Relaxed structures: Ge2Si

A uniaxial stress strained Ge2Si along [001]. Positive strain is tensile. The atoms and the rest of the lattice relaxed, so that the only stress is the imposed one.

Ge2Si (Imm2), relaxed in optB88-vdW (VASP):
{"group": "Imm2", "cell": {"a": 4.016, "b": 12.042, "c": 5.674}, "sites": [["Ge", "2a", 0, 0, 0.9909], ["Ge", "2b", 0, 0.5, 0.7501], ["Ge", "4d", 0, 0.33, 0.0047], ["Si", "4d", 0, 0.1672, 0.7498]]}

Ge2Si (Imm2), -1.5% uniaxial strain along [001], relaxed in PBEsol (Quantum ESPRESSO):
{"group": "Imm2", "cell": {"a": 3.966, "b": 11.889, "c": 5.494}, "sites": [["Ge", "2a", 0, 0, 0.25], ["Ge", "2b", 0, 0.5, 0.0077], ["Ge", "4d", 0, 0.1693, 0.996], ["Si", "4d", 0, 0.3329, 0.2502]]}

Ge2Si (Imm2), -1.5% uniaxial strain along [001], relaxed in optB88-vdW (VASP):
{"group": "Imm2", "cell": {"a": 4.033, "b": 12.092, "c": 5.588}, "sites": [["Ge", "2a", 0, 0, 0.2499], ["Ge", "2b", 0, 0.5, 0.0091], ["Ge", "4d", 0, 0.1699, 0.9953], ["Si", "4d", 0, 0.3328, 0.2502]]}

Ge2Si (Imm2), -1.5% uniaxial strain along [001], relaxed in r2SCAN (VASP):
{"group": "Imm2", "cell": {"a": 3.968, "b": 11.897, "c": 5.5}, "sites": [["Ge", "2a", 0, 0, 0.9924], ["Ge", "2b", 0, 0.5, 0.75], ["Ge", "4d", 0, 0.3306, 0.0039], ["Si", "4d", 0, 0.1671, 0.7499]]}

Ge2Si (Imm2), -1.5% uniaxial strain along [001], relaxed in TM (VASP):
{"group": "Imm2", "cell": {"a": 3.965, "b": 11.824, "c": 5.478}, "sites": [["Ge", "2a", 0, 0, 0.2512], ["Ge", "2b", 0, 0.5, 0.0083], ["Ge", "4d", 0, 0.1704, 0.9944], ["Si", "4d", 0, 0.333, 0.2508]]}

Ge2Si (Imm2), -3% uniaxial strain along [001], relaxed in PBEsol (Quantum ESPRESSO):
{"group": "Imm2", "cell": {"a": 3.985, "b": 11.944, "c": 5.41}, "sites": [["Ge", "2a", 0, 0, 0.0078], ["Ge", "2b", 0, 0.5, 0.25], ["Ge", "4d", 0, 0.3307, 0.9959], ["Si", "4d", 0, 0.1671, 0.2502]]}

Ge2Si (Imm2), -3% uniaxial strain along [001], relaxed in optB88-vdW (VASP):
{"group": "Imm2", "cell": {"a": 4.051, "b": 12.145, "c": 5.503}, "sites": [["Ge", "2a", 0, 0, 0.9908], ["Ge", "2b", 0, 0.5, 0.7501], ["Ge", "4d", 0, 0.3301, 0.0047], ["Si", "4d", 0, 0.1671, 0.7498]]}

Ge2Si (Imm2), -3% uniaxial strain along [001], relaxed in r2SCAN (VASP):
{"group": "Imm2", "cell": {"a": 3.984, "b": 11.946, "c": 5.416}, "sites": [["Ge", "2a", 0, 0, 0.9922], ["Ge", "2b", 0, 0.5, 0.7501], ["Ge", "4d", 0, 0.3306, 0.004], ["Si", "4d", 0, 0.167, 0.7499]]}

Ge2Si (Imm2), -4.5% uniaxial strain along [001], relaxed in PBEsol (Quantum ESPRESSO):
{"group": "Imm2", "cell": {"a": 4.004, "b": 12.002, "c": 5.326}, "sites": [["Ge", "2a", 0, 0, 0.008], ["Ge", "2b", 0, 0.5, 0.25], ["Ge", "4d", 0, 0.3307, 0.9958], ["Si", "4d", 0, 0.167, 0.2502]]}

Ge2Si (Imm2), -4.5% uniaxial strain along [001], relaxed in optB88-vdW (VASP):
{"group": "Imm2", "cell": {"a": 4.07, "b": 12.203, "c": 5.418}, "sites": [["Ge", "2a", 0, 0, 0.9907], ["Ge", "2b", 0, 0.5, 0.7501], ["Ge", "4d", 0, 0.3301, 0.0048], ["Si", "4d", 0, 0.167, 0.7498]]}

Ge2Si (Imm2), -4.5% uniaxial strain along [001], relaxed in r2SCAN (VASP):
{"group": "Imm2", "cell": {"a": 4.002, "b": 12.001, "c": 5.332}, "sites": [["Ge", "2a", 0, 0, 0.9921], ["Ge", "2b", 0, 0.5, 0.7501], ["Ge", "4d", 0, 0.3307, 0.004], ["Si", "4d", 0, 0.167, 0.7499]]}

Ge2Si (Imm2), -4.5% uniaxial strain along [001], relaxed in TM (VASP):
{"group": "Imm2", "cell": {"a": 3.993, "b": 11.939, "c": 5.311}, "sites": [["Ge", "2a", 0, 0, 0.9946], ["Ge", "2b", 0, 0.5, 0.7524], ["Ge", "4d", 0, 0.3292, 0.0035], ["Si", "4d", 0, 0.1662, 0.748]]}

Ge2Si (Imm2), -4.5% uniaxial strain along [001], other dimensions held, relaxed in PBEsol (Quantum ESPRESSO):
{"group": "Imm2", "cell": {"a": 3.95, "b": 11.839, "c": 5.326}, "sites": [["Ge", "2a", 0, 0, 0.7501], ["Ge", "2b", 0, 0.5, 0.992], ["Ge", "4d", 0, 0.1692, 0.0041], ["Si", "4d", 0, 0.3329, 0.7498]]}

Ge2Si (Imm2), -4.5% uniaxial strain along [001], other dimensions held, relaxed in optB88-vdW (VASP):
{"group": "Imm2", "cell": {"a": 4.016, "b": 12.042, "c": 5.418}, "sites": [["Ge", "2a", 0, 0, 0.0092], ["Ge", "2b", 0, 0.5, 0.2497], ["Ge", "4d", 0, 0.3301, 0.9953], ["Si", "4d", 0, 0.1671, 0.2503]]}

Ge2Si (Imm2), -4.5% uniaxial strain along [001], other dimensions held, relaxed in r2SCAN (VASP):
{"group": "Imm2", "cell": {"a": 3.952, "b": 11.849, "c": 5.332}, "sites": [["Ge", "2a", 0, 0, 0.9922], ["Ge", "2b", 0, 0.5, 0.7502], ["Ge", "4d", 0, 0.3307, 0.004], ["Si", "4d", 0, 0.167, 0.7498]]}
